Relaxed structures: NbRuRhAl

In NbRuRhAl, every Nb atom was replaced by Ti or Ta. Each began in the structure of NbRuRhAl, and the atoms and the lattice relaxed within its symmetry.

TiRuRhAl (P4mm), relaxed in PBEsol (VASP):
{"group": "P4mm", "cell": {"a": 3.035, "c": 5.957}, "sites": [["Al", "1a", 0, 0, 0.9978], ["Rh", "1b", 0.5, 0.5, 0.2463], ["Ru", "1b", 0.5, 0.5, 0.748], ["Ti", "1a", 0, 0, 0.5079]]}

TaRuRhAl (P4mm), relaxed in r2SCAN (VASP):
{"group": "P4mm", "cell": {"a": 3.003, "c": 6.454}, "sites": [["Al", "1a", 0, 0, 0.9975], ["Rh", "1b", 0.5, 0.5, 0.2285], ["Ru", "1b", 0.5, 0.5, 0.763], ["Ta", "1a", 0, 0, 0.5111]]}
